Relaxed structures: ZrTa2C3

Films of ZrTa2C3 with (001) faces were cut to different thicknesses. Each has the bulk's composition, and bare surfaces. Indices refer to the conventional cell of the ordered crystal (Immm). On the cubic axes of the simpler crystal in which Zr and Ta aren't told apart, (001) is of the type {110}. The in-plane lattice was held at the bulk's, and all atoms relaxed.

The (001) surface of ZrTa2C3 (Immm), 4.8 Å film, relaxed in PBE (VASP):
6
Lattice="4.5513 0 0 0 3.2106 0 0 0 16.3284" pbc="T T F"
C 2.276 0 6.493
Ta 0 0 6.73
C 0 1.605 8.164
Zr 2.276 1.605 8.164
Ta 0 0 9.598
C 2.276 0 9.835

The (001) surface of ZrTa2C3 (Immm), 9.6 Å film, relaxed in PBE (VASP):
12
Lattice="4.5513 0 0 0 3.2106 0 0 0 21.153" pbc="T T F"
C 2.276 0 6.504
Ta 0 0 6.737
C 0 1.605 8.13
Zr 2.276 1.605 8.124
Ta 0 0 9.77
C 2.276 0 9.819
C 0 1.605 11.334
Ta 2.276 1.605 11.383
Zr 0 0 13.029
C 2.276 0 13.023
Ta 2.276 1.605 14.416
C 0 1.605 14.649

The (001) surface of ZrTa2C3 (Immm), 14.5 Å film, relaxed in PBE (VASP):
18
Lattice="4.5513 0 0 0 3.2106 0 0 0 25.9776" pbc="T T F"
C 2.276 0 6.5
Ta 0 0 6.741
C 0 1.605 8.126
Zr 2.276 1.605 8.118
Ta 0 0 9.765
C 2.276 0 9.826
C 0 1.605 11.336
Ta 2.276 1.605 11.386
Zr 0 0 12.989
C 2.276 0 12.989
C 0 1.605 14.642
Ta 2.276 1.605 14.592
Ta 0 0 16.212
C 2.276 0 16.152
C 0 1.605 17.851
Zr 2.276 1.605 17.86
Ta 0 0 19.236
C 2.276 0 19.477

The (001) surface of ZrTa2C3 (Immm), 19.3 Å film, relaxed in PBE (VASP):
24
Lattice="4.5513 0 0 0 3.2106 0 0 0 30.8022" pbc="T T F"
C 2.276 0 6.499
Ta 0 0 6.74
C 0 1.605 8.122
Zr 2.276 1.605 8.116
Ta 0 0 9.765
C 2.276 0 9.827
C 0 1.605 11.335
Ta 2.276 1.605 11.388
Zr 0 0 12.989
C 2.276 0 12.978
C 0 1.605 14.647
Ta 2.276 1.605 14.589
Ta 0 0 16.213
C 2.276 0 16.155
C 0 1.605 17.825
Zr 2.276 1.605 17.813
Ta 0 0 19.414
C 2.276 0 19.467
C 0 1.605 20.976
Ta 2.276 1.605 21.037
Zr 0 0 22.686
C 2.276 0 22.68
Ta 2.276 1.605 24.062
C 0 1.605 24.304
